Relaxed structures: ZrMoN2

One point defect at a time was put into ZrMoN2: Zr vacancy (3-fold site); Mo vacancy (site 2 of 3). The perfect cell has 36 atoms. Its lattice was held, and the atoms relaxed.

ZrMoN2 (P-6), relaxed in PBE (VASP):
{"group": "P-6", "cell": {"a": 5.264, "c": 5.874}, "sites": [["Mo", "1c", "1/3", "2/3", 0], ["Mo", "1e", "2/3", "1/3", 0], ["Mo", "1f", "2/3", "1/3", 0.5], ["N", "6l", 0.4054, 0.3993, 0.2389], ["Zr", "1d", "1/3", "2/3", 0.5], ["Zr", "2g", 0, 0, 0.2482]]}

A neutral Zr vacancy (3-fold site) in ZrMoN2 (P-6), 36-atom cell, relaxed in PBE (VASP):
{"group": "R3", "cell": {"a": 9.118, "c": 17.621}, "sites": [["Mo", "9b", 0.0001, 0.6686, 0.9992], ["Mo", "9b", 0.0006, 0.3322, 0.9996], ["Mo", "9b", 0.0027, 0.6684, 0.5008], ["N", "9b", 0.1958, 0.7969, 0.2532], ["N", "9b", 0.196, 0.7976, 0.4135], ["N", "9b", 0.1963, 0.7942, 0.9229], ["N", "9b", 0.1969, 0.7957, 0.7484], ["N", "9b", 0.1974, 0.7975, 0.077], ["N", "9b", 0.1983, 0.7991, 0.5874], ["Zr", "3a", 0, 0, 0.0904], ["Zr", "3a", 0, 0, 0.3998], ["Zr", "3a", 0, 0, 0.581], ["Zr", "3a", 0, 0, 0.7492], ["Zr", "3a", 0, 0, 0.9193], ["Zr", "9b", 0.0025, 0.3358, 0.8346]]}

A neutral Mo vacancy (site 2 of 3) in ZrMoN2 (P-6), 36-atom cell, relaxed in PBE (VASP):
{"group": "R3", "cell": {"a": 9.118, "c": 17.621}, "sites": [["Mo", "3a", 0, 0, 0.1659], ["Mo", "3a", 0, 0, 0.3354], ["Mo", "3a", 0, 0, 0.5072], ["Mo", "3a", 0, 0, 0.8252], ["Mo", "3a", 0, 0, 0.9986], ["Mo", "9b", 0.005, 0.6696, 0.3334], ["N", "9b", 0.1922, 0.7253, 0.2494], ["N", "9b", 0.1925, 0.7255, 0.4165], ["N", "9b", 0.1961, 0.125, 0.2543], ["N", "9b", 0.1972, 0.1295, 0.414], ["N", "9b", 0.1972, 0.128, 0.0777], ["N", "9b", 0.1979, 0.1322, 0.9209], ["Zr", "9b", 0.0064, 0.669, 0.8335], ["Zr", "9b", 0.0087, 0.337, 0.4163], ["Zr", "9b", 0.0091, 0.3405, 0.2509]]}
